Relaxed structures: Sc3ZrSn2

In Sc3ZrSn2, every Sc atom was replaced by Y, Er or Hf. Each began in the structure of Sc3ZrSn2, and the atoms and the lattice relaxed within its symmetry.

Y3ZrSn2 (P-4m2), relaxed in PBEsol:
{"group": "P-4m2", "cell": {"a": 4.389, "c": 8.258}, "sites": [["Sn", "2g", 0, 0.5, 0.7266], ["Y", "1a", 0, 0, 0], ["Y", "2g", 0, 0.5, 0.3441], ["Zr", "1b", 0.5, 0.5, 0]]}

Hf3ZrSn2 (P-4m2), relaxed in PBEsol:
{"group": "P-4m2", "cell": {"a": 4.087, "c": 7.839}, "sites": [["Hf", "1a", 0, 0, 0], ["Hf", "2g", 0, 0.5, 0.3515], ["Sn", "2g", 0, 0.5, 0.7206], ["Zr", "1b", 0.5, 0.5, 0]]}

Y3ZrSn2 (P-4m2), held on the lattice of Sc3ZrSn2, relaxed in r2SCAN:
{"group": "P-4m2", "cell": {"a": 4.261, "c": 7.848}, "sites": [["Sn", "2g", 0, 0.5, 0.7237], ["Y", "1a", 0, 0, 0], ["Y", "2g", 0, 0.5, 0.3452], ["Zr", "1b", 0.5, 0.5, 0]]}

Y3ZrSn2 (P-4m2), held on the lattice of Sc3ZrSn2, relaxed in PBEsol:
{"group": "P-4m2", "cell": {"a": 4.198, "c": 7.8}, "sites": [["Sn", "2g", 0, 0.5, 0.7228], ["Y", "1a", 0, 0, 0], ["Y", "2g", 0, 0.5, 0.3456], ["Zr", "1b", 0.5, 0.5, 0]]}
